Relaxed structures: Ga2Al2PAs3

One point defect at a time was put into Ga2Al2PAs3: Ga vacancy (next to 2 As and 2 P); As vacancy (site 2 of 2); H interstitial. The perfect cell has 32 atoms. Its lattice was held, and the atoms relaxed.

A neutral Ga vacancy (next to 2 As and 2 P) in Ga2Al2PAs3 (Pmm2), 32-atom cell, spin-polarized, relaxed in r2SCAN:
{"group": "Fmm2", "cell": {"a": 15.911, "b": 15.913, "c": 11.222}, "sites": [["Al", "16e", 0.1203, 0.1248, 0.1197], ["Al", "16e", 0.1203, 0.124, 0.6249], ["As", "8d", 0.118, 0, 0.7543], ["As", "8d", 0.1237, 0, 0.2484], ["As", "16e", 0.1228, 0.2497, 0.2498], ["As", "16e", 0.2494, 0.1244, 0.5013], ["Ga", "4a", 0, 0, 0.3802], ["Ga", "8b", 0.25, 0.25, 0.3731], ["Ga", "8c", 0, 0.2498, 0.3825], ["Ga", "8d", 0.2477, 0, 0.8722], ["P", "8c", 0, 0.1239, 0.4998], ["P", "8c", 0, 0.127, 0.9976]]}

A neutral Ga vacancy (next to 2 As and 2 P) in Ga2Al2PAs3 (Pmm2), 32-atom cell, spin-polarized, relaxed in PBEsol:
{"group": "Fmm2", "cell": {"a": 15.893, "b": 15.897, "c": 11.2}, "sites": [["Al", "16e", 0.1221, 0.12, 0.6238], ["Al", "16e", 0.1248, 0.1192, 0.1317], ["As", "8c", 0, 0.1112, 0.4887], ["As", "8c", 0, 0.1241, 0.0019], ["As", "16e", 0.124, 0.2493, 0.7487], ["As", "16e", 0.2499, 0.1225, 0.0005], ["Ga", "4a", 0, 0, 0.8699], ["Ga", "8b", 0.25, 0.25, 0.3769], ["Ga", "8c", 0, 0.2457, 0.3798], ["Ga", "8d", 0.2499, 0, 0.3665], ["P", "8d", 0.1237, 0, 0.2573], ["P", "8d", 0.1238, 0, 0.7502]]}

A neutral As vacancy (site 2 of 2) in Ga2Al2PAs3 (Pmm2), 32-atom cell, spin-polarized, relaxed in r2SCAN:
{"group": "Fmm2", "cell": {"a": 15.911, "b": 15.913, "c": 11.222}, "sites": [["Al", "8d", 0.1263, 0, 0.239], ["Al", "8d", 0.1288, 0, 0.7504], ["Al", "16e", 0.1269, 0.2473, 0.7478], ["As", "4a", 0, 0, 0.6253], ["As", "8c", 0, 0.2486, 0.6245], ["As", "16e", 0.1232, 0.1234, 0.8799], ["As", "16e", 0.1249, 0.1242, 0.3687], ["Ga", "8c", 0, 0.1126, 0.0222], ["Ga", "8c", 0, 0.1244, 0.496], ["Ga", "16e", 0.2499, 0.1248, 0.0019], ["P", "8b", 0.25, 0.25, 0.1241], ["P", "8d", 0.25, 0, 0.6218]]}

A neutral As vacancy (site 2 of 2) in Ga2Al2PAs3 (Pmm2), 32-atom cell, spin-polarized, relaxed in PBEsol:
{"group": "Fmm2", "cell": {"a": 15.893, "b": 15.897, "c": 11.2}, "sites": [["Al", "8c", 0, 0.1237, 0.2645], ["Al", "8c", 0, 0.1293, 0.7494], ["Al", "16e", 0.2472, 0.1269, 0.752], ["As", "4a", 0, 0, 0.8747], ["As", "8d", 0.2494, 0, 0.8759], ["As", "16e", 0.1232, 0.1224, 0.6187], ["As", "16e", 0.1238, 0.125, 0.1319], ["Ga", "8d", 0.11, 0, 0.4748], ["Ga", "8d", 0.1246, 0, 0.0047], ["Ga", "16e", 0.1245, 0.2499, 0.4982], ["P", "8b", 0.25, 0.25, 0.3761], ["P", "8c", 0, 0.2497, 0.3784]]}

A neutral H interstitial in Ga2Al2PAs3 (Pmm2), 32-atom cell, spin-polarized, relaxed in r2SCAN:
33
Lattice="7.9567 0 5.6108 -7.9567 0 5.6108 0 -7.9557 -5.6108" pbc="T T T"
Ga 2.04 -7.951 -2.762
P -3.935 -7.953 -1.43
As 0.042 -3.978 -1.421
Al -3.932 -6.024 -0.055
Al 0.043 -6.015 -0.058
Al 4.038 -6.033 -0.074
Al 0.043 -1.941 -0.058
As 2.06 -6.049 1.318
As 2.06 -1.907 1.318
As -5.924 -5.995 1.37
As -1.944 -5.996 1.375
As 5.982 -6.023 1.414
As -1.944 -1.959 1.375
Ga 2.311 -3.978 2.541
Ga -2.054 -3.978 2.74
Ga -5.959 -3.978 2.751
Ga 6.038 -3.978 2.759
Ga -1.959 -7.942 2.864
Ga -1.959 -0.013 2.864
H 0.952 -3.978 3.475
As -4.002 -3.978 4.185
As 4.079 -3.978 4.196
P 0.042 0 4.18
P 4.022 -0.003 4.181
As -0.404 -3.978 4.51
Al -3.918 -1.923 5.537
Al 0.004 -6.086 5.632
Al 0.004 -1.87 5.632
Al 4.025 -1.931 5.556
As 2.032 -1.961 6.98
As -1.975 -1.932 7.024
Ga 2.04 -0.005 8.46
P 0.042 0 9.791

A neutral H interstitial in Ga2Al2PAs3 (Pmm2), 32-atom cell, spin-polarized, relaxed in PBEsol:
33
Lattice="7.9463 0 5.6002 -7.9463 0 5.6002 0 -7.9483 -5.6002" pbc="T T T"
Ga 2.033 -7.937 -2.741
P -3.93 -7.947 -1.429
P 0.036 -7.945 -1.432
As 0.043 -3.974 -1.419
Al -3.932 -6.027 -0.052
Al 0.032 -6.011 -0.062
Al 4.029 -6.027 -0.072
Al 0.032 -1.937 -0.062
As 2.044 -6.056 1.322
As 2.044 -1.892 1.322
As -5.917 -5.991 1.374
As -1.946 -5.997 1.375
As 5.971 -6.01 1.408
As -1.946 -1.951 1.375
Ga 2.363 -3.974 2.496
Ga -5.947 -3.974 2.747
Ga -2.06 -3.974 2.725
Ga 6.025 -3.974 2.755
Ga -1.958 -7.94 2.86
Ga -1.958 -0.008 2.86
H 0.957 -3.974 3.482
As -3.993 -3.974 4.184
As 4.071 -3.974 4.201
P 4.016 -0.001 4.171
As -0.358 -3.974 4.463
Al -3.918 -1.922 5.528
Al 4.014 -1.921 5.548
Al 0.007 -6.093 5.622
Al 0.007 -1.855 5.622
As 2.029 -1.957 6.974
As -1.975 -1.938 7.008
Ga 2.033 -0.011 8.46
P 0.036 -0.004 9.768

A neutral H interstitial in Ga2Al2PAs3 (Pmm2), 32-atom cell, spin-polarized, relaxed in r2SCAN+D3(BJ)-ATM:
33
Lattice="7.9284 0 5.5869 -7.9284 0 5.5869 0 -7.9302 -5.5869" pbc="T T T"
Ga 2.033 -7.925 -2.749
P -3.921 -7.928 -1.424
As 0.042 -3.965 -1.414
Al -3.918 -6.005 -0.055
Al 0.042 -5.995 -0.059
Al 4.024 -6.012 -0.074
Al 0.042 -1.935 -0.059
As 2.051 -6.031 1.313
As 2.051 -1.899 1.313
As -5.902 -5.976 1.364
As -1.936 -5.978 1.369
As 5.961 -6.004 1.408
As -1.936 -1.953 1.369
Ga 2.305 -3.965 2.527
Ga -5.938 -3.965 2.738
Ga -2.046 -3.965 2.727
Ga 6.015 -3.965 2.746
Ga -1.952 -7.916 2.852
Ga -1.952 -0.014 2.852
H 0.949 -3.965 3.46
As -3.988 -3.965 4.167
As 4.062 -3.965 4.179
P 0.042 0 4.161
P 4.008 -0.002 4.163
As -0.403 -3.965 4.492
Al -3.904 -1.918 5.513
Al 4.01 -1.925 5.532
Al 0.005 -6.068 5.607
Al 0.005 -1.863 5.607
As 2.026 -1.955 6.951
As -1.968 -1.926 6.995
Ga 2.033 -0.005 8.425
P 0.042 0 9.748
